Relaxed structures: Cs2PbSnI6

Hydrostatic pressure was applied to Cs2PbSnI6. The atoms and the lattice relaxed at each pressure.

Cs2PbSnI6 (P4/m), unstable to distortion according to a learned potential, relaxed in LDA (VASP):
{"group": "P4/m", "cell": {"a": 8.397, "c": 6.253}, "sites": [["Cs", "2e", 0, 0.5, 0], ["I", "1a", 0, 0, 0], ["I", "1c", 0.5, 0.5, 0], ["I", "4k", 0.1774, 0.3175, 0.5], ["Pb", "1d", 0.5, 0.5, 0.5], ["Sn", "1b", 0, 0, 0.5]]}

Cs2PbSnI6 (P4/m), at 2 GPa, relaxed in LDA (VASP):
{"group": "P4/m", "cell": {"a": 8.145, "c": 6.138}, "sites": [["Cs", "2e", 0, 0.5, 0], ["I", "1a", 0, 0, 0], ["I", "1c", 0.5, 0.5, 0], ["I", "4k", 0.1714, 0.3233, 0.5], ["Pb", "1d", 0.5, 0.5, 0.5], ["Sn", "1b", 0, 0, 0.5]]}

Cs2PbSnI6 (P4/m), at 4 GPa, relaxed in LDA (VASP):
{"group": "P4/m", "cell": {"a": 7.961, "c": 6.05}, "sites": [["Cs", "2e", 0, 0.5, 0], ["I", "1a", 0, 0, 0], ["I", "1c", 0.5, 0.5, 0], ["I", "4k", 0.1685, 0.3258, 0.5], ["Pb", "1d", 0.5, 0.5, 0.5], ["Sn", "1b", 0, 0, 0.5]]}

Cs2PbSnI6 (P4/m), at 6 GPa, relaxed in LDA (VASP):
{"group": "P4/m", "cell": {"a": 7.826, "c": 5.974}, "sites": [["Cs", "2e", 0, 0.5, 0], ["I", "1a", 0, 0, 0], ["I", "1c", 0.5, 0.5, 0], ["I", "4k", 0.1665, 0.3276, 0.5], ["Pb", "1d", 0.5, 0.5, 0.5], ["Sn", "1b", 0, 0, 0.5]]}
